Orthorhombic Si2As2O from first principles

This crystal was modelled from Si2N2O (Cmc21) by replacing N by As.

VASP relaxed the cell in PBE, with PBE PAW potentials (O, Si, As), a 520 eV cutoff, Gaussian smearing of 0.02 eV. That geometry also served for the hybrid HSE06@PBE (GPAW). A copy was also relaxed with the machine-learned potential SevenNet-0+D3(BJ).

Computing times, on virtual CPUs of a shared server
Method | k-points | One run
PBE (VASP) | 5×5×4 | not given
r2SCAN (GPAW) | 5×5×4 | 12 min on 8 CPUs
HSE06@PBE (GPAW) | 3×3×3 | 96 s on 4 CPUs
SevenNet-0+D3(BJ) | n/a | under 1 s on 1 CPU
One run is the wall time to compute the 10-atom cell from scratch, at fixed geometry with those k-points, plus any analysis of its bands, orbitals and charges, which differs between methods.

An atom moved by 0.8 Å as the cell relaxed, so its bonds may not be those that it was built with. The HSE06@PBE k-mesh misses a band edge, which was reached by a step of 0.10 eV along the PBE bands.

The crystal is orthorhombic (Cmc21). Its primitive cell in POSCAR format:
Si2As2O
1.0
-5.2306 -3.2651 0
-5.2306 3.2651 0
0 0 -6.1517
As O Si
4 2 4
Direct
0.6529 0.0353 0.3539
0.3471 0.9647 0.8539
0.0353 0.6529 0.8539
0.9647 0.3471 0.3539
0.7615 0.2385 0.8116
0.2385 0.7615 0.3116
0.691 0.0131 0.7439
0.309 0.9869 0.2439
0.0131 0.691 0.2439
0.9869 0.309 0.7439

At 0 K, PBE finds no imaginary vibration at the zone centre, though SevenNet-0+D3(BJ) finds a vibration that is very soft or unstable.

Property | Method and value
Band gap (eV) | PBE gives 1.23, HSE06@PBE gives 1.84
Formation energy (eV/atom) | PBE gives −0.680, SevenNet-0+D3(BJ) gives −0.613
Volume per atom (Å³) | PBE gives 21.01, SevenNet-0+D3(BJ) gives 20.20
Mean static permittivity | PBE gives 11.1
Bulk modulus (GPa) | PBE gives 32, SevenNet-0+D3(BJ) gives 30

In PBE the gap is indirect; the valence edge is mainly As p; the conduction edge is mainly Si s and As p.